Relaxed structures: TaMoC2

In TaMoC2, every Mo atom was replaced by Cr, Nb or W. Each began in the structure of TaMoC2, and the atoms and the lattice relaxed within its symmetry.

TaCrC2 (P4/mmm), held on the lattice of TaMoC2, spin-polarized, relaxed in PBE:
{"group": "P4/mmm", "cell": {"a": 3.128, "c": 4.425}, "sites": [["C", "1b", 0, 0, 0.5], ["C", "1c", 0.5, 0.5, 0], ["Cr", "1d", 0.5, 0.5, 0.5], ["Ta", "1a", 0, 0, 0]]}
